Relaxed structures: BaMg2Au3

In BaMg2Au3, every Au atom was replaced by Ni, Cu, Ag or Cd. Each began in the structure of BaMg2Au3, and the atoms and the lattice relaxed within its symmetry.

BaMg2Au3 (P4/mmm), relaxed in PBEsol:
{"group": "P4/mmm", "cell": {"a": 3.441, "c": 10.649}, "sites": [["Au", "1d", 0.5, 0.5, 0.5], ["Au", "2h", 0.5, 0.5, 0.2222], ["Ba", "1a", 0, 0, 0], ["Mg", "2g", 0, 0, 0.3536]]}

BaMg2Au3 (P4/mmm), relaxed in r2SCAN+rVV10:
{"group": "P4/mmm", "cell": {"a": 3.443, "c": 10.721}, "sites": [["Au", "1d", 0.5, 0.5, 0.5], ["Au", "2h", 0.5, 0.5, 0.2238], ["Ba", "1a", 0, 0, 0], ["Mg", "2g", 0, 0, 0.3546]]}

BaMg2Au3 (P4/mmm), relaxed in HSE06:
{"group": "P4/mmm", "cell": {"a": 3.491, "c": 10.798}, "sites": [["Au", "1d", 0.5, 0.5, 0.5], ["Au", "2h", 0.5, 0.5, 0.2248], ["Ba", "1a", 0, 0, 0], ["Mg", "2g", 0, 0, 0.3535]]}

BaMg2Ni3 (P4/mmm), unstable to distortion according to a learned potential, relaxed in PBEsol:
{"group": "P4/mmm", "cell": {"a": 3.263, "c": 9.598}, "sites": [["Ba", "1a", 0, 0, 0], ["Mg", "2g", 0, 0, 0.3535], ["Ni", "1d", 0.5, 0.5, 0.5], ["Ni", "2h", 0.5, 0.5, 0.2309]]}

BaMg2Ni3 (P4/mmm), unstable to distortion according to a learned potential, relaxed in r2SCAN+rVV10:
{"group": "P4/mmm", "cell": {"a": 3.257, "c": 9.728}, "sites": [["Ba", "1a", 0, 0, 0], ["Mg", "2g", 0, 0, 0.3548], ["Ni", "1d", 0.5, 0.5, 0.5], ["Ni", "2h", 0.5, 0.5, 0.2337]]}

BaMg2Ni3 (P4/mmm), unstable to distortion according to a learned potential, relaxed in HSE06:
{"group": "P4/mmm", "cell": {"a": 3.269, "c": 9.828}, "sites": [["Ba", "1a", 0, 0, 0], ["Mg", "2g", 0, 0, 0.3539], ["Ni", "1d", 0.5, 0.5, 0.5], ["Ni", "2h", 0.5, 0.5, 0.2315]]}

BaMg2Cu3 (P4/mmm), unstable to distortion according to a learned potential, relaxed in PBEsol:
{"group": "P4/mmm", "cell": {"a": 3.349, "c": 10.077}, "sites": [["Ba", "1a", 0, 0, 0], ["Cu", "1d", 0.5, 0.5, 0.5], ["Cu", "2h", 0.5, 0.5, 0.2346], ["Mg", "2g", 0, 0, 0.3537]]}

BaMg2Cu3 (P4/mmm), unstable to distortion according to a learned potential, relaxed in r2SCAN+rVV10:
{"group": "P4/mmm", "cell": {"a": 3.349, "c": 10.192}, "sites": [["Ba", "1a", 0, 0, 0], ["Cu", "1d", 0.5, 0.5, 0.5], ["Cu", "2h", 0.5, 0.5, 0.2373], ["Mg", "2g", 0, 0, 0.355]]}

BaMg2Cu3 (P4/mmm), unstable to distortion according to a learned potential, relaxed in HSE06:
{"group": "P4/mmm", "cell": {"a": 3.474, "c": 10.141}, "sites": [["Ba", "1a", 0, 0, 0], ["Cu", "1d", 0.5, 0.5, 0.5], ["Cu", "2h", 0.5, 0.5, 0.2398], ["Mg", "2g", 0, 0, 0.3542]]}

BaMg2Ag3 (P4/mmm), unstable to distortion according to a learned potential, relaxed in PBEsol:
{"group": "P4/mmm", "cell": {"a": 3.435, "c": 10.984}, "sites": [["Ag", "1d", 0.5, 0.5, 0.5], ["Ag", "2h", 0.5, 0.5, 0.2247], ["Ba", "1a", 0, 0, 0], ["Mg", "2g", 0, 0, 0.3551]]}

BaMg2Ag3 (P4/mmm), unstable to distortion according to a learned potential, relaxed in r2SCAN+rVV10:
{"group": "P4/mmm", "cell": {"a": 3.442, "c": 11.089}, "sites": [["Ag", "1d", 0.5, 0.5, 0.5], ["Ag", "2h", 0.5, 0.5, 0.2264], ["Ba", "1a", 0, 0, 0], ["Mg", "2g", 0, 0, 0.3562]]}

BaMg2Ag3 (P4/mmm), unstable to distortion according to a learned potential, relaxed in HSE06:
{"group": "P4/mmm", "cell": {"a": 3.575, "c": 10.926}, "sites": [["Ag", "1d", 0.5, 0.5, 0.5], ["Ag", "2h", 0.5, 0.5, 0.2288], ["Ba", "1a", 0, 0, 0], ["Mg", "2g", 0, 0, 0.3545]]}

BaMg2Cd3 (P4/mmm), relaxed in PBEsol:
{"group": "P4/mmm", "cell": {"a": 3.619, "c": 11.347}, "sites": [["Ba", "1a", 0, 0, 0], ["Cd", "1d", 0.5, 0.5, 0.5], ["Cd", "2h", 0.5, 0.5, 0.2177], ["Mg", "2g", 0, 0, 0.3548]]}

BaMg2Cd3 (P4/mmm), relaxed in r2SCAN+rVV10:
{"group": "P4/mmm", "cell": {"a": 3.627, "c": 11.447}, "sites": [["Ba", "1a", 0, 0, 0], ["Cd", "1d", 0.5, 0.5, 0.5], ["Cd", "2h", 0.5, 0.5, 0.2194], ["Mg", "2g", 0, 0, 0.3558]]}

BaMg2Cd3 (P4/mmm), relaxed in HSE06:
{"group": "P4/mmm", "cell": {"a": 3.75, "c": 11.346}, "sites": [["Ba", "1a", 0, 0, 0], ["Cd", "1d", 0.5, 0.5, 0.5], ["Cd", "2h", 0.5, 0.5, 0.2216], ["Mg", "2g", 0, 0, 0.3538]]}

BaMg2Cd3 (P4/mmm), held on the lattice of BaMg2Au3, relaxed in r2SCAN:
{"group": "P4/mmm", "cell": {"a": 3.472, "c": 10.751}, "sites": [["Ba", "1a", 0, 0, 0], ["Cd", "1d", 0.5, 0.5, 0.5], ["Cd", "2h", 0.5, 0.5, 0.2187], ["Mg", "2g", 0, 0, 0.3545]]}

BaMg2Cd3 (P4/mmm), held on the lattice of BaMg2Au3, relaxed in PBEsol:
{"group": "P4/mmm", "cell": {"a": 3.44, "c": 10.65}, "sites": [["Ba", "1a", 0, 0, 0], ["Cd", "1d", 0.5, 0.5, 0.5], ["Cd", "2h", 0.5, 0.5, 0.2166], ["Mg", "2g", 0, 0, 0.3536]]}

BaMg2Cd3 (P4/mmm), held on the lattice of BaMg2Au3, relaxed in r2SCAN+rVV10:
{"group": "P4/mmm", "cell": {"a": 3.444, "c": 10.72}, "sites": [["Ba", "1a", 0, 0, 0], ["Cd", "1d", 0.5, 0.5, 0.5], ["Cd", "2h", 0.5, 0.5, 0.2184], ["Mg", "2g", 0, 0, 0.3544]]}

BaMg2Cd3 (P4/mmm), held on the lattice of BaMg2Au3, relaxed in HSE06:
{"group": "P4/mmm", "cell": {"a": 3.485, "c": 10.821}, "sites": [["Ba", "1a", 0, 0, 0], ["Cd", "1d", 0.5, 0.5, 0.5], ["Cd", "2h", 0.5, 0.5, 0.2179], ["Mg", "2g", 0, 0, 0.3525]]}
